Computed properties of Na3Ag3As2 (R-3m)

Na3Ag3As2 was derived from K3Ag3As2 (R-3m) by replacing K by Na.

How was it computed?
Structure relaxed by r2SCAN in the program VASP. Also run on that structure: the hybrid PBE0@PBE (GPAW). Relaxed separately: PBEsol (VASP) and the machine-learned potential PET-OMat-S.

Computing times, on virtual CPUs of a shared Intel Xeon server
Method | k-points | One run
r2SCAN (VASP) | 5×5×5 | not given
PBEsol (VASP) | 5×5×5 | not given
SCAN (VASP) | 5×5×5 | not given
PBE0@PBE (GPAW) | 3×3×3 | 2.8 min on 2 CPUs
PET-OMat-S | n/a | under 1 s on 1 CPU
One run is the wall time to compute the 8-atom cell from scratch, at fixed geometry with those k-points, plus any analysis of its bands, orbitals and charges, which differs between methods.

Where are the atoms?
The crystal is trigonal (R-3m). Its primitive cell in extended XYZ format, in Å:
8
Lattice="2.8039 4.8566 0 -2.8039 4.8566 0 0 -3.2377 6.7941" pbc="T T T"
Na 0 0 1.876
Na 0 6.475 4.918
Na 0 3.238 3.397
As 0 6.475 1.988
As 0 0 4.806
Ag 1.402 2.428 0
Ag 0 4.857 0
Ag -1.402 2.428 0

What does the calculation predict?
Property | Method and value
Band gap (eV) | r2SCAN gives 0.54, PBE0@PBE gives 1.42, PBEsol gives 0.16
Formation energy (eV/atom) | r2SCAN gives −0.356, PBEsol gives −0.254, PET-OMat-S gives −0.283
Volume per atom (Å³) | r2SCAN gives 23.13, PBEsol gives 22.63, PET-OMat-S gives 23.91
Bulk modulus (GPa) | PET-OMat-S gives 30
Harmonic-mean electron mass (m_e) | r2SCAN gives 0.204
Harmonic-mean hole mass (m_e) | r2SCAN gives 0.29
Highest TO phonon at Γ (cm⁻¹) | PBEsol gives 261, PET-OMat-S gives 242

In r2SCAN the gap is indirect; the valence edge is mainly Ag d and As p; the conduction edge is mainly Ag p.

What is known of its stability?
At 0 K, PBEsol finds no imaginary vibration at the zone centre.